Relaxed structures: La6TiNbBi10

Biaxial strain was applied to La6TiNbBi10 in the (0001) plane. Positive strain is tensile. The atoms and the rest of the lattice relaxed, so that the only stress is the imposed one.

La6TiNbBi10 (P-31m), -1% biaxial strain in the (0001) plane, relaxed in r2SCAN (VASP):
{"group": "P-31m", "cell": {"a": 9.737, "c": 6.533}, "sites": [["Bi", "2c", "1/3", "2/3", 0], ["Bi", "2d", "1/3", "2/3", 0.5], ["Bi", "6k", 0, 0.2528, 0.7483], ["La", "6k", 0, 0.3827, 0.2498], ["Nb", "1a", 0, 0, 0], ["Ti", "1b", 0, 0, 0.5]]}

La6TiNbBi10 (P-31m), -1% biaxial strain in the (0001) plane, relaxed in PBEsol (VASP):
{"group": "P-31m", "cell": {"a": 9.547, "c": 6.454}, "sites": [["Bi", "2c", "1/3", "2/3", 0], ["Bi", "2d", "1/3", "2/3", 0.5], ["Bi", "6k", 0, 0.2565, 0.7479], ["La", "6k", 0, 0.3833, 0.2497], ["Nb", "1a", 0, 0, 0], ["Ti", "1b", 0, 0, 0.5]]}

La6TiNbBi10 (P-31m), -0.5% biaxial strain in the (0001) plane, relaxed in r2SCAN (VASP):
{"group": "P-31m", "cell": {"a": 9.786, "c": 6.494}, "sites": [["Bi", "2c", "1/3", "2/3", 0], ["Bi", "2d", "1/3", "2/3", 0.5], ["Bi", "6k", 0, 0.2527, 0.7484], ["La", "6k", 0, 0.3817, 0.2499], ["Nb", "1a", 0, 0, 0], ["Ti", "1b", 0, 0, 0.5]]}

La6TiNbBi10 (P-31m), -0.5% biaxial strain in the (0001) plane, relaxed in PBEsol (VASP):
{"group": "P-31m", "cell": {"a": 9.595, "c": 6.428}, "sites": [["Bi", "2c", "1/3", "2/3", 0], ["Bi", "2d", "1/3", "2/3", 0.5], ["Bi", "6k", 0, 0.2562, 0.7479], ["La", "6k", 0, 0.3828, 0.2497], ["Nb", "1a", 0, 0, 0], ["Ti", "1b", 0, 0, 0.5]]}

La6TiNbBi10 (P-31m), +0.5% biaxial strain in the (0001) plane, relaxed in r2SCAN (VASP):
{"group": "P-31m", "cell": {"a": 9.885, "c": 6.419}, "sites": [["Bi", "2c", "1/3", "2/3", 0], ["Bi", "2d", "1/3", "2/3", 0.5], ["Bi", "6k", 0, 0.2524, 0.7486], ["La", "6k", 0, 0.3795, 0.2497], ["Nb", "1a", 0, 0, 0], ["Ti", "1b", 0, 0, 0.5]]}

La6TiNbBi10 (P-31m), +0.5% biaxial strain in the (0001) plane, relaxed in PBEsol (VASP):
{"group": "P-31m", "cell": {"a": 9.692, "c": 6.368}, "sites": [["Bi", "2c", "1/3", "2/3", 0], ["Bi", "2d", "1/3", "2/3", 0.5], ["Bi", "6k", 0, 0.2557, 0.7481], ["La", "6k", 0, 0.3814, 0.2497], ["Nb", "1a", 0, 0, 0], ["Ti", "1b", 0, 0, 0.5]]}

La6TiNbBi10 (P-31m), +1% biaxial strain in the (0001) plane, relaxed in r2SCAN (VASP):
{"group": "P-31m", "cell": {"a": 9.934, "c": 6.398}, "sites": [["Bi", "2c", "1/3", "2/3", 0], ["Bi", "2d", "1/3", "2/3", 0.5], ["Bi", "6k", 0, 0.252, 0.7488], ["La", "6k", 0, 0.3785, 0.2498], ["Nb", "1a", 0, 0, 0], ["Ti", "1b", 0, 0, 0.5]]}

La6TiNbBi10 (P-31m), +1% biaxial strain in the (0001) plane, relaxed in PBEsol (VASP):
{"group": "P-31m", "cell": {"a": 9.74, "c": 6.339}, "sites": [["Bi", "2c", "1/3", "2/3", 0], ["Bi", "2d", "1/3", "2/3", 0.5], ["Bi", "6k", 0, 0.2554, 0.7482], ["La", "6k", 0, 0.3806, 0.2497], ["Nb", "1a", 0, 0, 0], ["Ti", "1b", 0, 0, 0.5]]}

La6TiNbBi10 (P-31m), +1% biaxial strain in the (0001) plane, other dimensions held, relaxed in r2SCAN (VASP):
{"group": "P-31m", "cell": {"a": 9.934, "c": 6.453}, "sites": [["Bi", "2c", "1/3", "2/3", 0], ["Bi", "2d", "1/3", "2/3", 0.5], ["Bi", "6k", 0, 0.2515, 0.7488], ["La", "6k", 0, 0.3788, 0.2499], ["Nb", "1a", 0, 0, 0], ["Ti", "1b", 0, 0, 0.5]]}

La6TiNbBi10 (P-31m), +1% biaxial strain in the (0001) plane, other dimensions held, relaxed in PBEsol (VASP):
{"group": "P-31m", "cell": {"a": 9.74, "c": 6.398}, "sites": [["Bi", "2c", "1/3", "2/3", 0], ["Bi", "2d", "1/3", "2/3", 0.5], ["Bi", "6k", 0, 0.2549, 0.7482], ["La", "6k", 0, 0.3809, 0.2498], ["Nb", "1a", 0, 0, 0], ["Ti", "1b", 0, 0, 0.5]]}
